Relaxed structures: AuCuSn2

In AuCuSn2, one Sn atom in 12 (site 3 of 3) was replaced by Ga, As or Sb. All runs used one cell of 24 atoms, in which the atoms and the lattice relaxed.

AuCuSn2 (P-1), relaxed in HSE06:
{"group": "P-1", "cell": {"a": 4.279, "b": 5.278, "c": 11.273, "alpha": 90.11, "beta": 99.84, "gamma": 90.06}, "sites": [["Au", "1d", 0.5, 0, 0], ["Au", "2i", 0.1703, 0.4988, 0.3359], ["Cu", "1e", 0.5, 0.5, 0], ["Cu", "2i", 0.1661, 0.9981, 0.3315], ["Sn", "2i", 0.0488, 0.7333, 0.1095], ["Sn", "2i", 0.2822, 0.2281, 0.5559], ["Sn", "2i", 0.3809, 0.7616, 0.776]]}

Ga substituting for Sn (site 3 of 3) in AuCuSn2 (P-1), 1 in 12, relaxed in r2SCAN:
24
Lattice="0.0033 4.2573 -5.2556 0.0109 4.2613 5.2588 10.9387 -2.1116 0.0076" pbc="T T T"
Sn 9.778 2.148 -3.816
Au 7.26 2.124 -2.611
Au 3.708 4.263 -2.617
Sn 1.194 4.26 -1.398
Sn 8.512 -0.013 -1.245
Sn 4.842 2.119 -1.153
Sn 8.496 4.281 -1.241
Sn 4.824 6.417 -1.158
Cu 3.585 0.017 0.008
Au 0.062 2.036 -0.042
Cu 7.364 2.141 0.018
Cu 3.632 4.264 0.018
Cu 7.32 6.394 0.021
Au 0.055 6.482 -0.042
Sn 6.103 0.013 1.174
Sn 6.065 4.266 1.2
Sn 2.475 6.411 1.25
Sn 2.467 2.136 1.269
Sn 9.794 2.151 1.382
Au 7.255 2.148 2.639
Cu 0.034 2.182 2.614
Cu 0.054 6.336 2.616
Au 3.545 4.279 2.678
Ga 1.136 4.254 3.807

Ga substituting for Sn (site 3 of 3) in AuCuSn2 (P-1), 1 in 12, relaxed in PBEsol:
24
Lattice="0.0008 4.2256 -5.2187 0.0117 4.2307 5.2227 10.9093 -2.0984 0.0108" pbc="T T T"
Sn 9.735 2.129 -3.786
Au 7.227 2.111 -2.594
Au 3.705 4.229 -2.595
Sn 1.197 4.229 -1.381
Sn 8.497 -0.011 -1.245
Sn 8.483 4.249 -1.243
Sn 4.832 2.101 -1.14
Sn 4.821 6.371 -1.148
Cu 3.551 0.015 0.01
Au 0.06 2.017 -0.041
Cu 7.347 2.128 0.015
Cu 3.611 4.232 0.02
Cu 7.307 6.345 0.021
Au 0.053 6.436 -0.039
Sn 6.077 0.015 1.16
Sn 6.039 4.235 1.197
Sn 2.449 2.117 1.275
Sn 2.456 6.361 1.256
Sn 9.759 2.131 1.365
Au 7.233 2.131 2.619
Cu 0.036 2.168 2.596
Cu 0.055 6.286 2.598
Au 3.553 4.246 2.659
Ga 1.162 4.224 3.8

Ga substituting for Sn (site 3 of 3) in AuCuSn2 (P-1), 1 in 12, relaxed in HSE06:
24
Lattice="0.0105 4.2853 -5.2762 0.0091 4.2886 5.2787 10.9168 -2.1182 -0.0015" pbc="T T T"
Sn 9.786 2.17 -3.845
Au 7.281 2.142 -2.624
Au 3.683 4.289 -2.637
Sn 1.177 4.289 -1.402
Sn 8.486 -0.011 -1.249
Sn 4.828 2.132 -1.202
Sn 8.469 4.313 -1.247
Sn 4.804 6.463 -1.208
Cu 3.592 0.023 -0.003
Au 0.062 2.06 -0.035
Cu 7.331 2.157 0.016
Cu 3.647 4.293 0.005
Cu 7.289 6.441 0.017
Au 0.051 6.511 -0.034
Sn 6.099 0.017 1.21
Sn 6.069 4.303 1.232
Sn 2.49 6.455 1.236
Sn 2.481 2.155 1.266
Sn 9.781 2.172 1.378
Cu 0.032 2.196 2.628
Au 7.254 2.168 2.647
Cu 0.059 6.376 2.63
Au 3.527 4.313 2.672
Ga 1.124 4.278 3.84

As substituting for Sn (site 3 of 3) in AuCuSn2 (P-1), 1 in 12, relaxed in r2SCAN:
24
Lattice="-0.0323 4.2555 -5.2553 -0.0416 4.2593 5.2584 11.0459 -2.2242 -0.0106" pbc="T T T"
Sn 9.86 2.02 -3.796
Au 3.668 4.21 -2.659
Au 7.312 2.081 -2.635
Sn 1.156 4.273 -1.4
Sn 8.581 -0.055 -1.265
Sn 8.532 4.226 -1.256
Sn 4.869 2.086 -1.185
Sn 4.807 6.37 -1.169
Cu 3.506 -0.033 -0.049
Au -0.003 2.101 0.019
Cu 7.352 2.062 -0.005
Cu 3.611 4.214 -0.029
Cu 7.316 6.334 0.001
Au -0.047 6.415 0.02
Sn 6.104 -0.071 1.141
Sn 6.095 4.198 1.16
Sn 2.423 6.309 1.247
Sn 2.459 2.098 1.256
Sn 9.772 2.021 1.355
Au 7.259 2.076 2.63
Au 3.66 4.217 2.615
Cu 0.065 2.253 2.666
Cu 0.03 6.266 2.67
As 1.179 4.268 3.854

As substituting for Sn (site 3 of 3) in AuCuSn2 (P-1), 1 in 12, relaxed in PBEsol:
24
Lattice="-0.0381 4.24 -5.218 -0.0403 4.2408 5.2184 10.9753 -2.2219 -0.0024" pbc="T T T"
Sn 9.783 2.011 -3.771
Au 7.248 2.066 -2.611
Au 3.651 4.193 -2.63
Sn 1.146 4.257 -1.387
Sn 8.526 -0.06 -1.262
Sn 8.476 4.202 -1.254
Sn 4.829 2.074 -1.167
Sn 4.774 6.342 -1.156
Cu 3.484 -0.038 -0.036
Au 0.003 2.083 0.008
Cu 7.311 2.051 -0.003
Cu 3.578 4.196 -0.019
Cu 7.276 6.301 0.003
Au -0.042 6.405 0.009
Sn 6.072 -0.075 1.136
Sn 6.05 4.174 1.159
Sn 9.723 2.01 1.346
Sn 2.44 2.082 1.258
Sn 2.402 6.286 1.253
Au 7.216 2.06 2.611
Cu 0.055 2.236 2.637
Au 3.625 4.195 2.607
Cu 0.019 6.251 2.639
As 1.164 4.25 3.828

As substituting for Sn (site 3 of 3) in AuCuSn2 (P-1), 1 in 12, relaxed in HSE06:
24
Lattice="-0.0438 4.2819 -5.2718 -0.0567 4.2902 5.2784 11.0344 -2.2739 -0.0153" pbc="T T T"
Sn 9.854 1.995 -3.818
Au 3.63 4.223 -2.664
Au 7.31 2.074 -2.645
Sn 1.121 4.311 -1.399
Sn 8.56 -0.067 -1.276
Sn 8.498 4.232 -1.261
Sn 4.844 2.087 -1.227
Sn 4.775 6.4 -1.202
Cu 3.515 -0.049 -0.046
Au -0.004 2.11 0.016
Cu 7.307 2.055 -0.006
Cu 3.604 4.225 -0.027
Cu 7.272 6.351 0.003
Au -0.055 6.474 0.02
Sn 6.101 -0.097 1.178
Sn 6.074 4.2 1.201
Sn 9.765 2.004 1.333
Sn 2.455 2.089 1.263
Sn 2.415 6.331 1.258
Au 7.27 2.07 2.639
Au 3.607 4.224 2.629
Cu 0.051 2.283 2.674
Cu 0.015 6.304 2.679
As 1.147 4.305 3.882

Sb substituting for Sn (site 3 of 3) in AuCuSn2 (P-1), 1 in 12, relaxed in r2SCAN:
24
Lattice="-0.035 4.2837 -5.2639 -0.0472 4.2816 5.262 11.1194 -2.2475 -0.0123" pbc="T T T"
Sn 9.873 2.022 -3.851
Au 3.691 4.236 -2.651
Cu -0.007 2.125 -2.615
Au 7.339 2.088 -2.639
Sn 1.171 4.295 -1.403
Sn 8.611 -0.045 -1.267
Sn 8.571 4.232 -1.264
Sn 4.906 2.114 -1.184
Sn 4.863 6.39 -1.177
Au 11.091 -0.092 0.009
Cu 3.651 -0.038 -0.026
Cu 7.394 2.07 -0.005
Cu 3.624 4.241 -0.026
Au 11.049 4.157 0.008
Cu 7.374 6.364 -0.004
Sn 6.148 4.212 1.148
Sn 6.164 -0.077 1.158
Sn 2.438 6.355 1.246
Sn 2.476 2.097 1.253
Sn 9.826 2.022 1.377
Au 7.318 2.081 2.631
Cu -0.009 2.156 2.646
Au 3.744 4.235 2.605
Sb 1.183 4.29 3.861

Sb substituting for Sn (site 3 of 3) in AuCuSn2 (P-1), 1 in 12, relaxed in PBEsol:
24
Lattice="-0.0363 4.2653 -5.2245 -0.046 4.264 5.2232 11.0528 -2.2387 -0.0099" pbc="T T T"
Sn 9.81 2.015 -3.828
Cu -0.008 2.119 -2.598
Au 7.288 2.074 -2.619
Au 3.675 4.222 -2.627
Sn 1.166 4.275 -1.389
Sn 8.561 -0.05 -1.265
Sn 8.52 4.21 -1.264
Sn 4.872 2.105 -1.173
Sn 4.831 6.364 -1.165
Au 11.026 -0.094 0.007
Cu 3.626 -0.038 -0.02
Cu 7.355 2.06 -0.005
Au 10.984 4.143 0.006
Cu 3.598 4.225 -0.019
Cu 7.335 6.335 -0.004
Sn 6.112 4.192 1.142
Sn 6.13 -0.077 1.153
Sn 2.419 6.333 1.249
Sn 2.458 2.09 1.254
Sn 9.773 2.015 1.371
Cu -0.01 2.145 2.624
Au 7.271 2.07 2.611
Au 3.72 4.218 2.592
Sb 1.175 4.272 3.836

Sb substituting for Sn (site 3 of 3) in AuCuSn2 (P-1), 1 in 12, relaxed in HSE06:
24
Lattice="-0.0434 4.3129 -5.2801 -0.0594 4.3146 5.2813 11.0961 -2.2907 -0.0173" pbc="T T T"
Sn 9.86 2.005 -3.877
Au 3.654 4.259 -2.659
Au 7.334 2.083 -2.65
Sn 1.142 4.33 -1.4
Sn 8.578 -0.061 -1.278
Sn 8.526 4.245 -1.27
Sn 4.878 2.123 -1.225
Sn 4.829 6.434 -1.213
Au 11.066 -0.123 0.002
Cu 3.65 -0.045 -0.028
Cu 7.349 2.064 -0.006
Au 11.015 4.166 0.003
Cu 3.621 4.265 -0.026
Cu 7.324 6.39 -0.004
Sn 6.156 -0.1 1.193
Sn 6.129 4.219 1.187
Sn 2.474 2.1 1.262
Sn 2.429 6.391 1.258
Sn 9.816 2.008 1.366
Au 7.32 2.079 2.638
Au 3.694 4.255 2.616
Cu -0.015 2.177 2.655
Cu -0.066 6.452 2.658
Sb 1.149 4.326 3.886
